Computed properties of BaSr5Pd4Cd4 (C2)

This crystal was modelled from Ba3Pd2Zn2 (Immm) by replacing Zn by Cd, then replacing 83.3% of the Ba by Sr in an ordered pattern.

VASP relaxed the cell in r2SCAN, with PBE PAW potentials (Sr_sv, Pd, Cd, Ba_sv_GW), a 520 eV cutoff, Gaussian smearing of 0.1 eV. A copy was also relaxed with PBEsol (VASP) and the machine-learned potential PET-OMat-S.

Computing times, on virtual CPUs of a shared Intel Xeon server
Method | k-points | One run
r2SCAN (VASP) | 5×5×5 | 6.1 min on 16 CPUs
PBEsol (VASP) | 5×5×5 | 3.5 min on 16 CPUs
PET-OMat-S | n/a | under 1 s on 1 CPU
One run is the wall time to compute the 14-atom cell from scratch, at fixed geometry with those k-points, plus any analysis of its bands, orbitals and charges, which differs between methods.

The density of states is a broadened average over interpolated bands, and can be 20% or more from the value at the Fermi level itself.

The crystal is monoclinic (C2). Its primitive cell in POSCAR format:
BaSr5Pd4Cd4
1.0
4.4649 4.5074 0
4.4667 -4.5092 0
-2.2324 -2.2537 -10.32
Cd Pd Sr Ba
4 4 5 1
Direct
0.0765 0.5103 0.1404
0.5639 0.9897 0.1404
0.4333 0.9884 0.8625
0.9291 0.5116 0.8625
0.4016 0.75 0.3031
0.8919 0.25 0.2838
0.1009 0.75 0.7018
0.605 0.25 0.71
0.996 0.0096 0.0026
0.5066 0.4904 0.0026
0.5609 0.75 0.6218
0.9376 0.75 0.3753
0.4374 0.25 0.3748
0.0592 0.25 0.6184

Method | Formation energy (eV/atom) | Volume per atom (Å³) | Bulk modulus (GPa) | Density of states within 0.4 eV of E_F (states/eV per atom)
r2SCAN | −0.473 | 29.68 | n/a | 0.48
PBEsol | −0.414 | 28.39 | n/a | 0.49
PET-OMat-S | −0.464 | 30.55 | 33 | n/a

It has no band gap in r2SCAN.

At 0 K, PET-OMat-S finds no imaginary vibration in a supercell of 56 atoms.